Relaxed structures: KNO3

In KNO3, every K atom was replaced by Li, Na or Ag. Each began in the structure of KNO3, and the atoms and the lattice relaxed within its symmetry.

KNO3 (R3m), relaxed in PBE (VASP):
{"group": "R3m", "cell": {"a": 5.522, "c": 9.427}, "sites": [["K", "3a", 0, 0, 0.0077], ["N", "3a", 0, 0, 0.4517], ["O", "9b", 0.0678, 0.5339, 0.117]]}

KNO3 (R3m), relaxed in LAK (VASP) (doubtful: it relaxed to a cell whose proportions differ from the given one's by over 8%):
{"group": "R3m", "cell": {"a": 5.436, "c": 8.269}, "sites": [["K", "3a", 0, 0, 0.021], ["N", "3a", 0, 0, 0.4488], ["O", "9b", 0.0644, 0.5322, 0.1136]]}

LiNO3 (R3m), unstable to distortion according to a learned potential, relaxed in PBE (VASP):
{"group": "R3m", "cell": {"a": 5.117, "c": 8.341}, "sites": [["Li", "3a", 0, 0, 0.9231], ["N", "3a", 0, 0, 0.4741], ["O", "9b", 0.0486, 0.5243, 0.1378]]}

NaNO3 (R3m), unstable to distortion according to a learned potential, relaxed in PBE (VASP):
{"group": "R3m", "cell": {"a": 5.133, "c": 8.486}, "sites": [["N", "3a", 0, 0, 0.453], ["Na", "3a", 0, 0, 0.0051], ["O", "9b", 0.0482, 0.5241, 0.1175]]}

AgNO3 (R3m), unstable to distortion according to a learned potential, relaxed in PBE (VASP):
{"group": "R3m", "cell": {"a": 5.173, "c": 8.647}, "sites": [["Ag", "3a", 0, 0, 0.0281], ["N", "3a", 0, 0, 0.4473], ["O", "9b", 0.0497, 0.5249, 0.1117]]}

AgNO3 (R3m), unstable to distortion according to a learned potential, relaxed in LAK (VASP):
{"group": "R3m", "cell": {"a": 5.132, "c": 8.176}, "sites": [["Ag", "3a", 0, 0, 0.0223], ["N", "3a", 0, 0, 0.449], ["O", "9b", 0.0482, 0.5241, 0.1131]]}

AgNO3 (R3m), held on the lattice of KNO3, relaxed in PBE (VASP):
{"group": "R3m", "cell": {"a": 5.52, "c": 9.423}, "sites": [["Ag", "3a", 0, 0, 0.0716], ["N", "3a", 0, 0, 0.4356], ["O", "9b", 0.0669, 0.5334, 0.1011]]}

AgNO3 (R3m), held on the lattice of KNO3, relaxed in LAK (VASP) (doubtful: it relaxed to a cell whose proportions differ from the given one's by over 8%):
{"group": "R3m", "cell": {"a": 5.436, "c": 8.269}, "sites": [["Ag", "3a", 0, 0, 0.0172], ["N", "3a", 0, 0, 0.4503], ["O", "9b", 0.0633, 0.5317, 0.1143]]}
